Relaxed structures: GeSi13

One point defect at a time was put into GeSi13: Ge-on-Si antisite (site 1 of 13); Ge-on-Si antisite (site 3 of 13); Ge-on-Si antisite (site 4 of 13). The perfect cell has 42 atoms. Its lattice was held, and the atoms relaxed.

A neutral Ge-on-Si antisite (site 1 of 13) in GeSi13 (Cm), 42-atom cell, relaxed in PBEsol (VASP):
42
Lattice="6.3893 5.7839 0.0008 -6.3893 5.7839 -0.0008 -1.1602 0 11.4977" pbc="T T T"
Si -2.328 3.854 0.363
Si 4.055 5.784 0.371
Si -2.328 7.714 0.363
Si 1.756 1.923 0.812
Si 1.748 5.784 0.811
Si 1.756 9.644 0.812
Si 1.207 3.852 2.043
Si -5.198 5.784 2.046
Si 1.207 7.716 2.043
Ge -1.149 3.826 2.443
Ge -1.149 7.741 2.443
Ge 5.223 5.784 2.462
Si -1.755 1.924 3.736
Ge -1.755 5.784 3.739
Si -1.755 9.644 3.736
Si 2.318 3.854 4.116
Si -4.107 5.784 4.123
Si 2.318 7.714 4.116
Si -4.663 3.852 5.343
Si 1.742 5.784 5.34
Si -4.663 7.716 5.343
Si -0.587 1.932 5.774
Si -0.563 5.784 5.804
Si -0.587 9.636 5.774
Si -1.166 3.854 7.005
Si 5.228 5.784 6.997
Si -1.166 7.714 7.005
Si -3.491 3.858 7.386
Si 2.905 5.784 7.384
Si -3.491 7.71 7.386
Si 2.32 3.857 8.607
Si -4.071 5.784 8.612
Si 2.32 7.711 8.607
Si 0.004 3.852 9.046
Si -6.387 5.784 9.041
Si 0.004 7.716 9.046
Si -0.579 1.925 10.269
Si -0.577 5.784 10.263
Si -0.579 9.642 10.269
Si -2.904 1.925 10.649
Si -2.904 9.643 10.649
Si -2.897 5.784 10.652

A neutral Ge-on-Si antisite (site 3 of 13) in GeSi13 (Cm), 42-atom cell, relaxed in PBEsol (VASP):
42
Lattice="6.3893 5.7839 0.0008 -6.3893 5.7839 -0.0008 -1.1602 0 11.4977" pbc="T T T"
Si -2.333 3.852 0.368
Si 4.058 5.784 0.373
Si -2.333 7.716 0.368
Si 1.75 1.927 0.816
Si 1.751 5.784 0.81
Si 1.75 9.641 0.816
Si 1.202 3.858 2.046
Si -5.195 5.784 2.048
Si 1.202 7.71 2.046
Ge -1.157 3.854 2.454
Ge 5.227 5.784 2.464
Ge -1.157 7.714 2.454
Si -1.748 1.931 3.733
Si -1.77 5.784 3.704
Si -1.748 9.636 3.733
Si 2.327 3.852 4.112
Si -4.078 5.784 4.115
Si 2.327 7.716 4.112
Si -4.654 3.854 5.34
Si 1.769 5.784 5.332
Si -4.654 7.714 5.34
Si -0.58 1.923 5.771
Ge -0.581 5.784 5.77
Si -0.58 9.644 5.771
Si -1.173 3.829 7.013
Si 5.231 5.784 6.998
Si -1.173 7.739 7.013
Si -3.495 3.851 7.39
Si 2.908 5.784 7.387
Si -3.495 7.717 7.39
Si 2.314 3.86 8.611
Si -4.067 5.784 8.611
Si 2.314 7.708 8.611
Si -0.001 3.853 9.049
Si -6.383 5.784 9.042
Si -0.001 7.714 9.049
Si -0.579 1.925 10.271
Si -0.585 5.784 10.267
Si -0.579 9.643 10.271
Si -2.904 1.925 10.651
Si -2.906 5.784 10.657
Si -2.904 9.643 10.651

A neutral Ge-on-Si antisite (site 4 of 13) in GeSi13 (Cm), 42-atom cell, relaxed in PBEsol (VASP):
42
Lattice="6.3893 5.7839 0.0008 -6.3893 5.7839 -0.0008 -1.1602 0 11.4977" pbc="T T T"
Si -2.338 3.852 0.378
Si 4.066 5.784 0.376
Si -2.338 7.716 0.378
Si 1.745 1.931 0.815
Si 1.768 5.784 0.844
Si 1.745 9.636 0.815
Si -5.187 5.784 2.048
Si 1.198 3.854 2.057
Si 1.198 7.714 2.057
Ge -1.161 3.858 2.465
Ge 5.235 5.784 2.463
Ge -1.161 7.71 2.465
Si -1.753 1.927 3.731
Si -1.754 5.784 3.738
Si -1.753 9.641 3.731
Si 2.321 3.852 4.122
Si -4.069 5.784 4.117
Si 2.321 7.716 4.122
Si -4.654 3.859 5.342
Si 1.737 5.784 5.337
Si -4.654 7.709 5.342
Si -0.582 1.925 5.765
Si -0.576 5.784 5.769
Si -0.582 9.643 5.765
Si -1.162 3.854 6.985
Si 5.22 5.784 6.992
Si -1.162 7.714 6.985
Si -3.483 3.86 7.385
Si 2.898 5.784 7.385
Si -3.483 7.708 7.385
Si 2.325 3.851 8.607
Si -4.077 5.784 8.609
Si 2.325 7.717 8.607
Si 0.01 3.829 9.022
Si -6.394 5.784 9.036
Si 0.01 7.739 9.022
Si -0.581 1.923 10.264
Ge -0.581 5.784 10.267
Si -0.581 9.645 10.264
Si -2.904 1.93 10.654
Si -2.938 5.784 10.663
Si -2.904 9.638 10.654
